Monoclinic W2SnS4Se2 from first principles

The starting structure is that of WS2 (R3m), with 1/3 of the W replaced by Sn and 1/3 of the S replaced by Se in one ordered arrangement.

r2SCAN+D3(BJ): meta-GGA DFT (VASP), gave the structure
HSE06@PBE: hybrid DFT (GPAW), at the r2SCAN+D3(BJ) geometry
rev-vdW-DF2: plane-wave DFT (VASP), relaxed for itself

Computing times, on virtual CPUs of a shared Intel Xeon server
Method | k-points | One run
r2SCAN+D3(BJ) (VASP) | 7×4×7 | not given
r2SCAN+D3(BJ) (GPAW) | 7×4×7 | 8.4 min on 8 CPUs
rev-vdW-DF2 (VASP) | 7×4×7 | not given
HSE06@PBE (GPAW) | 4×2×4 | 9.3 min on 2 CPUs
One run is the wall time to compute the 9-atom cell from scratch, at fixed geometry with those k-points, plus any analysis of its bands, orbitals and charges, which differs between methods.

Spin-orbit coupling is left out of the properties listed below, though the crystal holds W. The formation energy's elemental references include the S8 molecule.

The crystal is monoclinic, Cm (No. 8), with a = 17.881 Å, b = 3.330 Å, c = 6.539 Å, β = 108.0°. Its sites are S 2a (0.7936, 0, 0.253), 2a (0.7360, 0, 0.755), 2a (0.0858, 0, 0.752), 2a (0.4818, 0, 0.237); Se 2a (0.1443, 0, 0.283), 2a (0.4247, 0, 0.733); Sn 2a (0.3312, 0, 0.003); W 2a (0.6580, 0, 0.004), 2a (0.0134, 0, 0.999).

Band gap (eV): r2SCAN+D3(BJ) gives 0.49, HSE06@PBE gives 0.81, rev-vdW-DF2 gives 0.29
Formation energy (eV/atom): r2SCAN+D3(BJ) gives −0.520, rev-vdW-DF2 gives −0.501
Volume per atom (Å³): r2SCAN+D3(BJ) gives 20.57, rev-vdW-DF2 gives 20.64
Harmonic-mean hole mass (m_e): r2SCAN+D3(BJ) gives 0.93

In r2SCAN+D3(BJ) the gap is indirect; the valence edge is mainly W d; the conduction edge is mainly W d.

At 0 K, the machine-learned potential PET-MAD-S 1.6+D3(BJ) finds no imaginary vibration in a supercell of 72 atoms.